Relaxed structures: MgAlB4

In MgAlB4, one Al atom in 4 was replaced by Sn or Tl. All runs used one cell of 24 atoms, in which the atoms and the lattice relaxed.

MgAlB4 (P6/mmm), relaxed in OFR2 (VASP):
{"group": "P6/mmm", "cell": {"a": 3.038, "c": 6.711}, "sites": [["Al", "1b", 0, 0, 0.5], ["B", "4h", "1/3", "2/3", 0.2651], ["Mg", "1a", 0, 0, 0]]}

MgAlB4 (P6/mmm), relaxed in revTPSS (VASP):
{"group": "P6/mmm", "cell": {"a": 3.033, "c": 6.696}, "sites": [["Al", "1b", 0, 0, 0.5], ["B", "4h", "1/3", "2/3", 0.2662], ["Mg", "1a", 0, 0, 0]]}

Sn substituting for Al in MgAlB4 (P6/mmm), 1 in 4, relaxed in r2SCAN (VASP):
{"group": "P6/mmm", "cell": {"a": 6.124, "c": 6.83}, "sites": [["Al", "3g", 0, 0.5, 0.5], ["B", "4h", "1/3", "2/3", 0.2629], ["B", "12o", 0.169, 0.3381, 0.2562], ["Mg", "1a", 0, 0, 0], ["Mg", "3f", 0, 0.5, 0], ["Sn", "1b", 0, 0, 0.5]]}

Sn substituting for Al in MgAlB4 (P6/mmm), 1 in 4, relaxed in PBEsol (VASP):
{"group": "P6/mmm", "cell": {"a": 6.125, "c": 6.823}, "sites": [["Al", "3g", 0, 0.5, 0.5], ["B", "4h", "1/3", "2/3", 0.2629], ["B", "12o", 0.1689, 0.3378, 0.2561], ["Mg", "1a", 0, 0, 0], ["Mg", "3f", 0, 0.5, 0], ["Sn", "1b", 0, 0, 0.5]]}

Sn substituting for Al in MgAlB4 (P6/mmm), 1 in 4, relaxed in OFR2 (VASP):
{"group": "P6/mmm", "cell": {"a": 6.142, "c": 6.843}, "sites": [["Al", "3g", 0, 0.5, 0.5], ["B", "4h", "1/3", "2/3", 0.2617], ["B", "12o", 0.169, 0.3379, 0.2551], ["Mg", "1a", 0, 0, 0], ["Mg", "3f", 0, 0.5, 0], ["Sn", "1b", 0, 0, 0.5]]}

Sn substituting for Al in MgAlB4 (P6/mmm), 1 in 4, relaxed in revTPSS (VASP):
{"group": "P6/mmm", "cell": {"a": 6.128, "c": 6.826}, "sites": [["Al", "3g", 0, 0.5, 0.5], ["B", "4h", "1/3", "2/3", 0.2629], ["B", "12o", 0.169, 0.338, 0.2561], ["Mg", "1a", 0, 0, 0], ["Mg", "3f", 0, 0.5, 0], ["Sn", "1b", 0, 0, 0.5]]}

Tl substituting for Al in MgAlB4 (P6/mmm), 1 in 4, relaxed in r2SCAN (VASP):
{"group": "P6/mmm", "cell": {"a": 6.157, "c": 6.89}, "sites": [["Al", "3g", 0, 0.5, 0.5], ["B", "4h", "1/3", "2/3", 0.2608], ["B", "12o", 0.1697, 0.3393, 0.2522], ["Mg", "1a", 0, 0, 0], ["Mg", "3f", 0, 0.5, 0], ["Tl", "1b", 0, 0, 0.5]]}

Tl substituting for Al in MgAlB4 (P6/mmm), 1 in 4, relaxed in PBEsol (VASP):
{"group": "P6/mmm", "cell": {"a": 6.153, "c": 6.872}, "sites": [["Al", "3g", 0, 0.5, 0.5], ["B", "4h", "1/3", "2/3", 0.2613], ["B", "12o", 0.1695, 0.3389, 0.2524], ["Mg", "1a", 0, 0, 0], ["Mg", "3f", 0, 0.5, 0], ["Tl", "1b", 0, 0, 0.5]]}

Tl substituting for Al in MgAlB4 (P6/mmm), 1 in 4, relaxed in OFR2 (VASP):
{"group": "P6/mmm", "cell": {"a": 6.173, "c": 6.899}, "sites": [["Al", "3g", 0, 0.5, 0.5], ["B", "4h", "1/3", "2/3", 0.2596], ["B", "12o", 0.1696, 0.3392, 0.2513], ["Mg", "1a", 0, 0, 0], ["Mg", "3f", 0, 0.5, 0], ["Tl", "1b", 0, 0, 0.5]]}

Tl substituting for Al in MgAlB4 (P6/mmm), 1 in 4, relaxed in revTPSS (VASP):
{"group": "P6/mmm", "cell": {"a": 6.157, "c": 6.877}, "sites": [["Al", "3g", 0, 0.5, 0.5], ["B", "4h", "1/3", "2/3", 0.2611], ["B", "12o", 0.1695, 0.3391, 0.2525], ["Mg", "1a", 0, 0, 0], ["Mg", "3f", 0, 0.5, 0], ["Tl", "1b", 0, 0, 0.5]]}
